Relaxed structures: CClF3

Hydrostatic pressure was applied to CClF3. The atoms and the lattice relaxed at each pressure.

CClF3 (Cmc21), relaxed in HSE06+D3 (VASP):
{"group": "Cmc2_1", "cell": {"a": 7.277, "b": 9.699, "c": 4.783}, "sites": [["C", "4a", 0, 0.3127, 0.4985], ["Cl", "4a", 0, 0.1398, 0.4054], ["F", "4a", 0, 0.3266, 0.7758], ["F", "8b", 0.1484, 0.376, 0.3974]]}

CClF3 (Cmc21), relaxed in rVV10 (our DFT code):
{"group": "Cmc2_1", "cell": {"a": 7.065, "b": 9.489, "c": 4.639}, "sites": [["C", "4a", 0, 0.3132, 0.4991], ["Cl", "4a", 0, 0.1327, 0.4006], ["F", "4a", 0, 0.3272, 0.7888], ["F", "8b", 0.1551, 0.3785, 0.393]]}

CClF3 (Cmc21), relaxed in r2SCAN+D3(BJ) (our DFT code):
{"group": "Cmc2_1", "cell": {"a": 7.166, "b": 9.602, "c": 4.652}, "sites": [["C", "4a", 0, 0.3149, 0.4992], ["Cl", "4a", 0, 0.1375, 0.4034], ["F", "4a", 0, 0.3286, 0.7833], ["F", "8b", 0.1505, 0.3777, 0.3943]]}

CClF3 (Cmc21), relaxed in LDA (SIESTA):
{"group": "Cmc2_1", "cell": {"a": 6.499, "b": 8.951, "c": 4.25}, "sites": [["C", "4a", 0, 0.3162, 0.4999], ["Cl", "4a", 0, 0.1276, 0.3903], ["F", "4a", 0, 0.3301, 0.8136], ["F", "8b", 0.1672, 0.3856, 0.3854]]}

CClF3 (Cmc21), at 1 GPa, relaxed in HSE06+D3 (VASP):
{"group": "Cmc2_1", "cell": {"a": 6.983, "b": 9.381, "c": 4.617}, "sites": [["C", "4a", 0, 0.3133, 0.4987], ["Cl", "4a", 0, 0.1353, 0.4002], ["F", "4a", 0, 0.3269, 0.786], ["F", "8b", 0.1546, 0.3792, 0.3948]]}

CClF3 (Cmc21), at 1 GPa, relaxed in rVV10 (our DFT code):
{"group": "Cmc2_1", "cell": {"a": 6.838, "b": 9.284, "c": 4.52}, "sites": [["C", "4a", 0, 0.3147, 0.4993], ["Cl", "4a", 0, 0.1309, 0.3963], ["F", "4a", 0, 0.3283, 0.7967], ["F", "8b", 0.1601, 0.3818, 0.3911]]}

CClF3 (Cmc21), at 1 GPa, relaxed in r2SCAN+D3(BJ) (our DFT code):
{"group": "Cmc2_1", "cell": {"a": 6.879, "b": 9.329, "c": 4.511}, "sites": [["C", "4a", 0, 0.3163, 0.4994], ["Cl", "4a", 0, 0.1345, 0.3983], ["F", "4a", 0, 0.3296, 0.7925], ["F", "8b", 0.1566, 0.3814, 0.3922]]}

CClF3 (Cmc21), at 1 GPa, relaxed in LDA (SIESTA):
{"group": "Cmc2_1", "cell": {"a": 6.42, "b": 8.874, "c": 4.217}, "sites": [["C", "4a", 0, 0.3166, 0.5], ["Cl", "4a", 0, 0.1269, 0.3886], ["F", "4a", 0, 0.3304, 0.8161], ["F", "8b", 0.1692, 0.3869, 0.3849]]}

CClF3 (Cmc21), at 2 GPa, relaxed in HSE06+D3 (VASP):
{"group": "Cmc2_1", "cell": {"a": 6.812, "b": 9.216, "c": 4.522}, "sites": [["C", "4a", 0, 0.3138, 0.4988], ["Cl", "4a", 0, 0.133, 0.3983], ["F", "4a", 0, 0.3277, 0.792], ["F", "8b", 0.1583, 0.3809, 0.3927]]}

CClF3 (Cmc21), at 2 GPa, relaxed in rVV10 (our DFT code):
{"group": "Cmc2_1", "cell": {"a": 6.699, "b": 9.158, "c": 4.447}, "sites": [["C", "4a", 0, 0.3155, 0.4994], ["Cl", "4a", 0, 0.1298, 0.3938], ["F", "4a", 0, 0.3289, 0.8016], ["F", "8b", 0.1633, 0.3837, 0.3898]]}

CClF3 (Cmc21), at 2 GPa, relaxed in r2SCAN+D3(BJ) (our DFT code):
{"group": "Cmc2_1", "cell": {"a": 6.722, "b": 9.179, "c": 4.429}, "sites": [["C", "4a", 0, 0.317, 0.4996], ["Cl", "4a", 0, 0.1329, 0.3954], ["F", "4a", 0, 0.3301, 0.7981], ["F", "8b", 0.1602, 0.3835, 0.3908]]}

CClF3 (Cmc21), at 2 GPa, relaxed in LDA (SIESTA):
{"group": "Cmc2_1", "cell": {"a": 6.351, "b": 8.809, "c": 4.188}, "sites": [["C", "4a", 0, 0.317, 0.5001], ["Cl", "4a", 0, 0.1263, 0.3874], ["F", "4a", 0, 0.3307, 0.8183], ["F", "8b", 0.1709, 0.3879, 0.3843]]}

CClF3 (Cmc21), at 4 GPa, relaxed in HSE06+D3 (VASP):
{"group": "Cmc2_1", "cell": {"a": 6.603, "b": 9.003, "c": 4.395}, "sites": [["C", "4a", 0, 0.3146, 0.499], ["Cl", "4a", 0, 0.1304, 0.3941], ["F", "4a", 0, 0.3282, 0.8005], ["F", "8b", 0.1631, 0.3837, 0.3905]]}

CClF3 (Cmc21), at 4 GPa, relaxed in rVV10 (our DFT code):
{"group": "Cmc2_1", "cell": {"a": 6.517, "b": 8.991, "c": 4.348}, "sites": [["C", "4a", 0, 0.3164, 0.4996], ["Cl", "4a", 0, 0.1283, 0.3906], ["F", "4a", 0, 0.3297, 0.8085], ["F", "8b", 0.1675, 0.3862, 0.3879]]}

CClF3 (Cmc21), at 4 GPa, relaxed in r2SCAN+D3(BJ) (our DFT code):
{"group": "Cmc2_1", "cell": {"a": 6.523, "b": 8.989, "c": 4.324}, "sites": [["C", "4a", 0, 0.3179, 0.4997], ["Cl", "4a", 0, 0.1309, 0.3918], ["F", "4a", 0, 0.3307, 0.8054], ["F", "8b", 0.1648, 0.3861, 0.3888]]}

CClF3 (Cmc21), at 4 GPa, relaxed in LDA (SIESTA):
{"group": "Cmc2_1", "cell": {"a": 6.244, "b": 8.711, "c": 4.137}, "sites": [["C", "4a", 0, 0.3177, 0.5002], ["Cl", "4a", 0, 0.1256, 0.3855], ["F", "4a", 0, 0.3313, 0.8221], ["F", "8b", 0.1735, 0.3895, 0.3833]]}
